Relaxed structures: LuTaO4

In LuTaO4, every O atom was replaced by S or Se. Each began in the structure of LuTaO4, and the atoms and the lattice relaxed within its symmetry.

LuTaO4 (P2/c), relaxed in BEEF-vdW (VASP):
{"group": "P2/c", "cell": {"a": 5.047, "b": 5.802, "c": 5.284, "beta": 93.34}, "sites": [["Lu", "2e", 0, 0.1977, 0.75], ["O", "4g", 0.2431, 0.1132, 0.1044], ["O", "4g", 0.2855, 0.4049, 0.544], ["Ta", "2f", 0.5, 0.3206, 0.25]]}

LuTaO4 (P2/c), relaxed in rev-vdW-DF2 (VASP):
{"group": "P2/c", "cell": {"a": 5.076, "b": 5.434, "c": 5.254, "beta": 96.21}, "sites": [["Lu", "2e", 0, 0.2315, 0.75], ["O", "4g", 0.2471, 0.0808, 0.0951], ["O", "4g", 0.2659, 0.4341, 0.4985], ["Ta", "2f", 0.5, 0.3034, 0.25]]}

LuTaO4 (P2/c), relaxed in HSE03 (our DFT code):
{"group": "P2/c", "cell": {"a": 5.02, "b": 5.682, "c": 5.227, "beta": 93.98}, "sites": [["Lu", "2e", 0, 0.2027, 0.75], ["O", "4g", 0.2432, 0.1093, 0.1043], ["O", "4g", 0.2841, 0.4094, 0.5387], ["Ta", "2f", 0.5, 0.3192, 0.25]]}

LuTaS4 (P2/c), relaxed in HSE03 (our DFT code):
{"group": "P2/c", "cell": {"a": 6.166, "b": 6.601, "c": 6.42, "beta": 102.86}, "sites": [["Lu", "2e", 0, 0.244, 0.75], ["S", "4g", 0.2354, 0.0808, 0.119], ["S", "4g", 0.2606, 0.4315, 0.4933], ["Ta", "2f", 0.5, 0.3233, 0.25]]}

LuTaSe4 (P2/c), relaxed in BEEF-vdW (VASP):
{"group": "P2/c", "cell": {"a": 6.541, "b": 7.028, "c": 6.782, "beta": 103.31}, "sites": [["Lu", "2e", 0, 0.2463, 0.75], ["Se", "4g", 0.2358, 0.0792, 0.1165], ["Se", "4g", 0.2594, 0.4295, 0.4941], ["Ta", "2f", 0.5, 0.3242, 0.25]]}

LuTaSe4 (P2/c), relaxed in rev-vdW-DF2 (VASP):
{"group": "P2/c", "cell": {"a": 6.476, "b": 6.888, "c": 6.719, "beta": 103.79}, "sites": [["Lu", "2e", 0, 0.2459, 0.75], ["Se", "4g", 0.2333, 0.0739, 0.121], ["Se", "4g", 0.2559, 0.4293, 0.4915], ["Ta", "2f", 0.5, 0.3247, 0.25]]}

LuTaSe4 (P2/c), relaxed in r2SCAN+D3(BJ) (our DFT code):
{"group": "P2/c", "cell": {"a": 6.44, "b": 6.882, "c": 6.691, "beta": 103.37}, "sites": [["Lu", "2e", 0, 0.2447, 0.75], ["Se", "4g", 0.2348, 0.076, 0.1182], ["Se", "4g", 0.2568, 0.4296, 0.4924], ["Ta", "2f", 0.5, 0.3244, 0.25]]}

LuTaSe4 (P2/c), relaxed in HSE03 (our DFT code):
{"group": "P2/c", "cell": {"a": 6.475, "b": 6.942, "c": 6.729, "beta": 103.38}, "sites": [["Lu", "2e", 0, 0.2458, 0.75], ["Se", "4g", 0.2335, 0.0794, 0.1198], ["Se", "4g", 0.2594, 0.4311, 0.4929], ["Ta", "2f", 0.5, 0.3239, 0.25]]}
